Relaxed structures: SrCaTe2

In SrCaTe2, every Sr atom was replaced by Mg or Ba. Each began in the structure of SrCaTe2, and the atoms and the lattice relaxed within its symmetry.

SrCaTe2 (P4/mmm), relaxed in BLYP (SIESTA):
{"group": "P4/mmm", "cell": {"a": 4.713, "c": 6.664}, "sites": [["Ca", "1d", 0.5, 0.5, 0.5], ["Sr", "1a", 0, 0, 0], ["Te", "1b", 0, 0, 0.5], ["Te", "1c", 0.5, 0.5, 0]]}

MgCaTe2 (P4/mmm), relaxed in LDA (GPAW):
{"group": "P4/mmm", "cell": {"a": 4.277, "c": 6.063}, "sites": [["Ca", "1d", 0.5, 0.5, 0.5], ["Mg", "1a", 0, 0, 0], ["Te", "1b", 0, 0, 0.5], ["Te", "1c", 0.5, 0.5, 0]]}

MgCaTe2 (P4/mmm), relaxed in BLYP (SIESTA):
{"group": "P4/mmm", "cell": {"a": 4.465, "c": 6.328}, "sites": [["Ca", "1d", 0.5, 0.5, 0.5], ["Mg", "1a", 0, 0, 0], ["Te", "1b", 0, 0, 0.5], ["Te", "1c", 0.5, 0.5, 0]]}

BaCaTe2 (P4/mmm), relaxed in BLYP (SIESTA):
{"group": "P4/mmm", "cell": {"a": 4.869, "c": 6.878}, "sites": [["Ba", "1a", 0, 0, 0], ["Ca", "1d", 0.5, 0.5, 0.5], ["Te", "1b", 0, 0, 0.5], ["Te", "1c", 0.5, 0.5, 0]]}

BaCaTe2 (P4/mmm), held on the lattice of SrCaTe2, relaxed in LDA (GPAW):
{"group": "P4/mmm", "cell": {"a": 4.516, "c": 6.385}, "sites": [["Ba", "1a", 0, 0, 0], ["Ca", "1d", 0.5, 0.5, 0.5], ["Te", "1b", 0, 0, 0.5], ["Te", "1c", 0.5, 0.5, 0]]}

BaCaTe2 (P4/mmm), held on the lattice of SrCaTe2, relaxed in BLYP (SIESTA):
{"group": "P4/mmm", "cell": {"a": 4.713, "c": 6.665}, "sites": [["Ba", "1a", 0, 0, 0], ["Ca", "1d", 0.5, 0.5, 0.5], ["Te", "1b", 0, 0, 0.5], ["Te", "1c", 0.5, 0.5, 0]]}
